MnPt3O8 (C2/m)

The starting structure is that of PtO2 (Pnnm), with 1/4 of the Pt replaced by Mn in one ordered arrangement.

The geometry is from PBE (VASP, 520 eV cutoff) under symmetry constraints. Values from the machine-learned potential MACE-MPA-0 follow a separate relaxation.

Computing times, on virtual CPUs of a shared server
Method | k-points | One run
PBE (VASP) | 6×6×7 | 3.4 min on 8 CPUs
MACE-MPA-0 | n/a | under 1 s on 1 CPU
One run is the wall time to compute the 12-atom cell from scratch, at fixed geometry with those k-points, plus any analysis of its bands, orbitals and charges, which differs between methods.

Spin-orbit coupling is left out of the properties listed below, though the crystal holds Pt. The formation energy's elemental references include antiferromagnetic fcc Mn. The spins were started parallel, and another order may lie lower.

{"space_group": "C2/m (No. 12)", "abc_angstrom": [8.948, 6.227, 4.603], "angles": [90, 90.12, 90], "sites": [["O", "8j", 0.3883, 0.2383, 0.346], ["O", "4i", 0.1283, 0, 0.1428], ["O", "4i", 0.6347, 0, 0.17], ["Mn", "2d", 0, 0.5, 0.5], ["Pt", "4e", 0.25, 0.25, 0], ["Pt", "2c", 0, 0, 0.5]]}

At 0 K, MACE-MPA-0 finds no imaginary vibration at the zone centre.

Property | PBE | MACE-MPA-0
Band gap (eV) | 0.05 | n/a
Formation energy (eV/atom) | −0.792 | n/a
Spin moment per atom (μB) | 0.25 | n/a
Volume per atom (Å³) | 10.69 | 11.14
Bulk modulus (GPa) | n/a | 138

The PBE gap is so narrow that the bands may be crossed or inverted.